Relaxed structures: Pt5Au

Biaxial strain was applied to Pt5Au in the (001) plane. Positive strain is tensile. The atoms and the rest of the lattice relaxed, so that the only stress is the imposed one.

Pt5Au (P4/mmm), relaxed in optB88-vdW (VASP):
{"group": "P4/mmm", "cell": {"a": 2.821, "c": 12.154}, "sites": [["Au", "1d", 0.5, 0.5, 0.5], ["Pt", "1a", 0, 0, 0], ["Pt", "2g", 0, 0, 0.3257], ["Pt", "2h", 0.5, 0.5, 0.1626]]}

Pt5Au (P4/mmm), relaxed in BEEF-vdW (VASP):
{"group": "P4/mmm", "cell": {"a": 2.834, "c": 12.224}, "sites": [["Au", "1d", 0.5, 0.5, 0.5], ["Pt", "1a", 0, 0, 0], ["Pt", "2g", 0, 0, 0.3248], ["Pt", "2h", 0.5, 0.5, 0.1621]]}

Pt5Au (P4/mmm), relaxed in r2SCAN+SOC (our DFT code):
{"group": "P4/mmm", "cell": {"a": 2.797, "c": 11.991}, "sites": [["Au", "1d", 0.5, 0.5, 0.5], ["Pt", "1a", 0, 0, 0], ["Pt", "2g", 0, 0, 0.3261], ["Pt", "2h", 0.5, 0.5, 0.163]]}

Pt5Au (P4/mmm), relaxed in HSE12 (our DFT code):
{"group": "P4/mmm", "cell": {"a": 2.773, "c": 12.1}, "sites": [["Au", "1d", 0.5, 0.5, 0.5], ["Pt", "1a", 0, 0, 0], ["Pt", "2g", 0, 0, 0.3244], ["Pt", "2h", 0.5, 0.5, 0.1611]]}

Pt5Au (P4/mmm), relaxed in LDA (SIESTA):
{"group": "P4/mmm", "cell": {"a": 2.756, "c": 11.852}, "sites": [["Au", "1d", 0.5, 0.5, 0.5], ["Pt", "1a", 0, 0, 0], ["Pt", "2g", 0, 0, 0.3254], ["Pt", "2h", 0.5, 0.5, 0.1628]]}

Pt5Au (P4/mmm), -2.4% biaxial strain in the (001) plane, relaxed in r2SCAN (our DFT code):
{"group": "P4/mmm", "cell": {"a": 2.726, "c": 12.471}, "sites": [["Au", "1d", 0.5, 0.5, 0.5], ["Pt", "1a", 0, 0, 0], ["Pt", "2g", 0, 0, 0.3255], ["Pt", "2h", 0.5, 0.5, 0.1629]]}

Pt5Au (P4/mmm), -2.4% biaxial strain in the (001) plane, relaxed in PBEsol (our DFT code):
{"group": "P4/mmm", "cell": {"a": 2.713, "c": 12.351}, "sites": [["Au", "1d", 0.5, 0.5, 0.5], ["Pt", "1a", 0, 0, 0], ["Pt", "2g", 0, 0, 0.3262], ["Pt", "2h", 0.5, 0.5, 0.1634]]}

Pt5Au (P4/mmm), -2.4% biaxial strain in the (001) plane, relaxed in optB88-vdW (VASP):
{"group": "P4/mmm", "cell": {"a": 2.753, "c": 12.597}, "sites": [["Au", "1d", 0.5, 0.5, 0.5], ["Pt", "1a", 0, 0, 0], ["Pt", "2g", 0, 0, 0.3258], ["Pt", "2h", 0.5, 0.5, 0.1631]]}

Pt5Au (P4/mmm), -2.4% biaxial strain in the (001) plane, relaxed in BEEF-vdW (VASP):
{"group": "P4/mmm", "cell": {"a": 2.766, "c": 12.652}, "sites": [["Au", "1d", 0.5, 0.5, 0.5], ["Pt", "1a", 0, 0, 0], ["Pt", "2g", 0, 0, 0.3251], ["Pt", "2h", 0.5, 0.5, 0.1627]]}

Pt5Au (P4/mmm), -2.4% biaxial strain in the (001) plane, relaxed in r2SCAN+SOC (our DFT code):
{"group": "P4/mmm", "cell": {"a": 2.729, "c": 12.412}, "sites": [["Au", "1d", 0.5, 0.5, 0.5], ["Pt", "1a", 0, 0, 0], ["Pt", "2g", 0, 0, 0.326], ["Pt", "2h", 0.5, 0.5, 0.1632]]}

Pt5Au (P4/mmm), -2.4% biaxial strain in the (001) plane, relaxed in HSE12 (our DFT code):
{"group": "P4/mmm", "cell": {"a": 2.707, "c": 12.589}, "sites": [["Au", "1d", 0.5, 0.5, 0.5], ["Pt", "1a", 0, 0, 0], ["Pt", "2g", 0, 0, 0.3262], ["Pt", "2h", 0.5, 0.5, 0.1634]]}

Pt5Au (P4/mmm), -2.4% biaxial strain in the (001) plane, relaxed in HSE06 (our DFT code):
{"group": "P4/mmm", "cell": {"a": 2.713, "c": 12.561}, "sites": [["Au", "1d", 0.5, 0.5, 0.5], ["Pt", "1a", 0, 0, 0], ["Pt", "2g", 0, 0, 0.3261], ["Pt", "2h", 0.5, 0.5, 0.1634]]}

Pt5Au (P4/mmm), -1.2% biaxial strain in the (001) plane, relaxed in r2SCAN (our DFT code):
{"group": "P4/mmm", "cell": {"a": 2.759, "c": 12.261}, "sites": [["Au", "1d", 0.5, 0.5, 0.5], ["Pt", "1a", 0, 0, 0], ["Pt", "2g", 0, 0, 0.3255], ["Pt", "2h", 0.5, 0.5, 0.1627]]}

Pt5Au (P4/mmm), -1.2% biaxial strain in the (001) plane, relaxed in PBEsol (our DFT code):
{"group": "P4/mmm", "cell": {"a": 2.746, "c": 12.138}, "sites": [["Au", "1d", 0.5, 0.5, 0.5], ["Pt", "1a", 0, 0, 0], ["Pt", "2g", 0, 0, 0.3262], ["Pt", "2h", 0.5, 0.5, 0.1632]]}

Pt5Au (P4/mmm), -1.2% biaxial strain in the (001) plane, relaxed in optB88-vdW (VASP):
{"group": "P4/mmm", "cell": {"a": 2.787, "c": 12.38}, "sites": [["Au", "1d", 0.5, 0.5, 0.5], ["Pt", "1a", 0, 0, 0], ["Pt", "2g", 0, 0, 0.3257], ["Pt", "2h", 0.5, 0.5, 0.1629]]}

Pt5Au (P4/mmm), -1.2% biaxial strain in the (001) plane, relaxed in BEEF-vdW (VASP):
{"group": "P4/mmm", "cell": {"a": 2.8, "c": 12.445}, "sites": [["Au", "1d", 0.5, 0.5, 0.5], ["Pt", "1a", 0, 0, 0], ["Pt", "2g", 0, 0, 0.325], ["Pt", "2h", 0.5, 0.5, 0.1624]]}

Pt5Au (P4/mmm), -1.2% biaxial strain in the (001) plane, relaxed in r2SCAN+SOC (our DFT code):
{"group": "P4/mmm", "cell": {"a": 2.763, "c": 12.203}, "sites": [["Au", "1d", 0.5, 0.5, 0.5], ["Pt", "1a", 0, 0, 0], ["Pt", "2g", 0, 0, 0.3261], ["Pt", "2h", 0.5, 0.5, 0.1631]]}

Pt5Au (P4/mmm), -1.2% biaxial strain in the (001) plane, relaxed in HSE12 (our DFT code):
{"group": "P4/mmm", "cell": {"a": 2.74, "c": 12.384}, "sites": [["Au", "1d", 0.5, 0.5, 0.5], ["Pt", "1a", 0, 0, 0], ["Pt", "2g", 0, 0, 0.3258], ["Pt", "2h", 0.5, 0.5, 0.1629]]}

Pt5Au (P4/mmm), -1.2% biaxial strain in the (001) plane, relaxed in HSE06 (our DFT code):
{"group": "P4/mmm", "cell": {"a": 2.747, "c": 12.31}, "sites": [["Au", "1d", 0.5, 0.5, 0.5], ["Pt", "1a", 0, 0, 0], ["Pt", "2g", 0, 0, 0.3252], ["Pt", "2h", 0.5, 0.5, 0.1624]]}

Pt5Au (P4/mmm), +1.2% biaxial strain in the (001) plane, relaxed in r2SCAN (our DFT code):
{"group": "P4/mmm", "cell": {"a": 2.826, "c": 11.813}, "sites": [["Au", "1d", 0.5, 0.5, 0.5], ["Pt", "1a", 0, 0, 0], ["Pt", "2g", 0, 0, 0.3253], ["Pt", "2h", 0.5, 0.5, 0.1621]]}

Pt5Au (P4/mmm), +1.2% biaxial strain in the (001) plane, relaxed in PBEsol (our DFT code):
{"group": "P4/mmm", "cell": {"a": 2.813, "c": 11.699}, "sites": [["Au", "1d", 0.5, 0.5, 0.5], ["Pt", "1a", 0, 0, 0], ["Pt", "2g", 0, 0, 0.3262], ["Pt", "2h", 0.5, 0.5, 0.1628]]}

Pt5Au (P4/mmm), +1.2% biaxial strain in the (001) plane, relaxed in optB88-vdW (VASP):
{"group": "P4/mmm", "cell": {"a": 2.854, "c": 11.927}, "sites": [["Au", "1d", 0.5, 0.5, 0.5], ["Pt", "1a", 0, 0, 0], ["Pt", "2g", 0, 0, 0.3255], ["Pt", "2h", 0.5, 0.5, 0.1623]]}

Pt5Au (P4/mmm), +1.2% biaxial strain in the (001) plane, relaxed in BEEF-vdW (VASP):
{"group": "P4/mmm", "cell": {"a": 2.868, "c": 12.0}, "sites": [["Au", "1d", 0.5, 0.5, 0.5], ["Pt", "1a", 0, 0, 0], ["Pt", "2g", 0, 0, 0.3246], ["Pt", "2h", 0.5, 0.5, 0.1617]]}

Pt5Au (P4/mmm), +1.2% biaxial strain in the (001) plane, relaxed in r2SCAN+SOC (our DFT code):
{"group": "P4/mmm", "cell": {"a": 2.83, "c": 11.776}, "sites": [["Au", "1d", 0.5, 0.5, 0.5], ["Pt", "1a", 0, 0, 0], ["Pt", "2g", 0, 0, 0.3261], ["Pt", "2h", 0.5, 0.5, 0.1628]]}

Pt5Au (P4/mmm), +1.2% biaxial strain in the (001) plane, relaxed in HSE12 (our DFT code):
{"group": "P4/mmm", "cell": {"a": 2.806, "c": 11.847}, "sites": [["Au", "1d", 0.5, 0.5, 0.5], ["Pt", "1a", 0, 0, 0], ["Pt", "2g", 0, 0, 0.3234], ["Pt", "2h", 0.5, 0.5, 0.1598]]}

Pt5Au (P4/mmm), +1.2% biaxial strain in the (001) plane, relaxed in HSE06 (our DFT code):
{"group": "P4/mmm", "cell": {"a": 2.813, "c": 11.807}, "sites": [["Au", "1d", 0.5, 0.5, 0.5], ["Pt", "1a", 0, 0, 0], ["Pt", "2g", 0, 0, 0.3239], ["Pt", "2h", 0.5, 0.5, 0.1607]]}

Pt5Au (P4/mmm), +2.4% biaxial strain in the (001) plane, relaxed in r2SCAN (our DFT code):
{"group": "P4/mmm", "cell": {"a": 2.86, "c": 11.575}, "sites": [["Au", "1d", 0.5, 0.5, 0.5], ["Pt", "1a", 0, 0, 0], ["Pt", "2g", 0, 0, 0.325], ["Pt", "2h", 0.5, 0.5, 0.1616]]}

Pt5Au (P4/mmm), +2.4% biaxial strain in the (001) plane, relaxed in PBEsol (our DFT code):
{"group": "P4/mmm", "cell": {"a": 2.846, "c": 11.47}, "sites": [["Au", "1d", 0.5, 0.5, 0.5], ["Pt", "1a", 0, 0, 0], ["Pt", "2g", 0, 0, 0.326], ["Pt", "2h", 0.5, 0.5, 0.1624]]}

Pt5Au (P4/mmm), +2.4% biaxial strain in the (001) plane, relaxed in optB88-vdW (VASP):
{"group": "P4/mmm", "cell": {"a": 2.888, "c": 11.686}, "sites": [["Au", "1d", 0.5, 0.5, 0.5], ["Pt", "1a", 0, 0, 0], ["Pt", "2g", 0, 0, 0.3252], ["Pt", "2h", 0.5, 0.5, 0.1618]]}

Pt5Au (P4/mmm), +2.4% biaxial strain in the (001) plane, relaxed in BEEF-vdW (VASP):
{"group": "P4/mmm", "cell": {"a": 2.902, "c": 11.76}, "sites": [["Au", "1d", 0.5, 0.5, 0.5], ["Pt", "1a", 0, 0, 0], ["Pt", "2g", 0, 0, 0.3241], ["Pt", "2h", 0.5, 0.5, 0.1612]]}

Pt5Au (P4/mmm), +2.4% biaxial strain in the (001) plane, relaxed in r2SCAN+SOC (our DFT code):
{"group": "P4/mmm", "cell": {"a": 2.864, "c": 11.55}, "sites": [["Au", "1d", 0.5, 0.5, 0.5], ["Pt", "1a", 0, 0, 0], ["Pt", "2g", 0, 0, 0.3259], ["Pt", "2h", 0.5, 0.5, 0.1626]]}

Pt5Au (P4/mmm), +2.4% biaxial strain in the (001) plane, relaxed in HSE12 (our DFT code):
{"group": "P4/mmm", "cell": {"a": 2.84, "c": 11.477}, "sites": [["Au", "1d", 0.5, 0.5, 0.5], ["Pt", "1a", 0, 0, 0], ["Pt", "2g", 0, 0, 0.322], ["Pt", "2h", 0.5, 0.5, 0.1586]]}

Pt5Au (P4/mmm), +2.4% biaxial strain in the (001) plane, relaxed in HSE06 (our DFT code):
{"group": "P4/mmm", "cell": {"a": 2.847, "c": 11.479}, "sites": [["Au", "1d", 0.5, 0.5, 0.5], ["Pt", "1a", 0, 0, 0], ["Pt", "2g", 0, 0, 0.3226], ["Pt", "2h", 0.5, 0.5, 0.1592]]}

Pt5Au (P4/mmm), +2.4% biaxial strain in the (001) plane, relaxed in LDA (SIESTA):
{"group": "P4/mmm", "cell": {"a": 2.823, "c": 11.389}, "sites": [["Au", "1d", 0.5, 0.5, 0.5], ["Pt", "1a", 0, 0, 0], ["Pt", "2g", 0, 0, 0.3253], ["Pt", "2h", 0.5, 0.5, 0.1622]]}

Pt5Au (P4/mmm), +2.4% biaxial strain in the (001) plane, other dimensions held, relaxed in r2SCAN (our DFT code):
{"group": "P4/mmm", "cell": {"a": 2.86, "c": 12.039}, "sites": [["Au", "1d", 0.5, 0.5, 0.5], ["Pt", "1a", 0, 0, 0], ["Pt", "2g", 0, 0, 0.3235], ["Pt", "2h", 0.5, 0.5, 0.1612]]}

Pt5Au (P4/mmm), +2.4% biaxial strain in the (001) plane, other dimensions held, relaxed in PBEsol (our DFT code):
{"group": "P4/mmm", "cell": {"a": 2.846, "c": 11.923}, "sites": [["Au", "1d", 0.5, 0.5, 0.5], ["Pt", "1a", 0, 0, 0], ["Pt", "2g", 0, 0, 0.3246], ["Pt", "2h", 0.5, 0.5, 0.162]]}

Pt5Au (P4/mmm), +2.4% biaxial strain in the (001) plane, other dimensions held, relaxed in optB88-vdW (VASP):
{"group": "P4/mmm", "cell": {"a": 2.888, "c": 12.155}, "sites": [["Au", "1d", 0.5, 0.5, 0.5], ["Pt", "1a", 0, 0, 0], ["Pt", "2g", 0, 0, 0.3238], ["Pt", "2h", 0.5, 0.5, 0.1614]]}

Pt5Au (P4/mmm), +2.4% biaxial strain in the (001) plane, other dimensions held, relaxed in BEEF-vdW (VASP):
{"group": "P4/mmm", "cell": {"a": 2.902, "c": 12.225}, "sites": [["Au", "1d", 0.5, 0.5, 0.5], ["Pt", "1a", 0, 0, 0], ["Pt", "2g", 0, 0, 0.3228], ["Pt", "2h", 0.5, 0.5, 0.1608]]}

Pt5Au (P4/mmm), +2.4% biaxial strain in the (001) plane, other dimensions held, relaxed in r2SCAN+SOC (our DFT code):
{"group": "P4/mmm", "cell": {"a": 2.864, "c": 11.991}, "sites": [["Au", "1d", 0.5, 0.5, 0.5], ["Pt", "1a", 0, 0, 0], ["Pt", "2g", 0, 0, 0.3245], ["Pt", "2h", 0.5, 0.5, 0.1621]]}

Pt5Au (P4/mmm), +2.4% biaxial strain in the (001) plane, other dimensions held, relaxed in HSE12 (our DFT code):
{"group": "P4/mmm", "cell": {"a": 2.84, "c": 12.099}, "sites": [["Au", "1d", 0.5, 0.5, 0.5], ["Pt", "1a", 0, 0, 0], ["Pt", "2g", 0, 0, 0.3213], ["Pt", "2h", 0.5, 0.5, 0.1586]]}

Pt5Au (P4/mmm), +2.4% biaxial strain in the (001) plane, other dimensions held, relaxed in HSE06 (our DFT code):
{"group": "P4/mmm", "cell": {"a": 2.847, "c": 12.068}, "sites": [["Au", "1d", 0.5, 0.5, 0.5], ["Pt", "1a", 0, 0, 0], ["Pt", "2g", 0, 0, 0.3218], ["Pt", "2h", 0.5, 0.5, 0.1594]]}
